Zn5SSe2Te2 (R3m)

The starting structure is that of Zn5SSe4 (R3m), with half of the Se replaced by Te in one ordered arrangement.

PBE: plane-wave DFT (VASP), gave the structure
PET-MAD-S 1.6: machine-learned potential, relaxed for itself

Computing times, on virtual CPUs of a shared server
Method | k-points | One run
PBE (VASP) | 7×7×7 | 3.6 min on 2 CPUs
PET-MAD-S 1.6 | n/a | under 1 s on 1 CPU
One run is the wall time to compute the 10-atom cell from scratch, at fixed geometry with those k-points, plus any analysis of its bands, orbitals and charges, which differs between methods.

Spin-orbit coupling is left out of the properties listed below, though the crystal holds Te. The formation energy's elemental references include the S8 molecule.

data_Zn5SSe2Te2
_symmetry_space_group_name_H-M 'R3m'
_symmetry_Int_Tables_number 160
_cell_length_a 4.149
_cell_length_b 4.149
_cell_length_c 50.753
_cell_angle_alpha 90
_cell_angle_beta 90
_cell_angle_gamma 120
loop_
_atom_site_label
_atom_site_fract_x
_atom_site_fract_y
_atom_site_fract_z
S1 0 0 0.0486
Zn1 0 0 0.002
Zn2 0 0 0.3949
Zn3 0 0 0.8008
Zn4 0 0 0.1984
Zn5 0 0 0.6044
Se1 0 0 0.8495
Se2 0 0 0.6531
Te1 0 0 0.4474
Te2 0 0 0.2509

At 0 K, PET-MAD-S 1.6 finds no imaginary vibration in a supercell of 40 atoms.

Property | PBE | PET-MAD-S 1.6
Band gap (eV) | 0.39 | n/a
Formation energy (eV/atom) | −0.584 | −0.747
Volume per atom (Å³) | 25.22 | 24.34
Bulk modulus (GPa) | n/a | 57
Harmonic-mean electron mass (m_e) | 0.088 | n/a
Harmonic-mean hole mass (m_e) | 0.20 | n/a

In PBE the gap is direct; the valence edge is mainly Te p. The force field Stillinger-Weber disagrees on the bulk modulus, giving 87 GPa.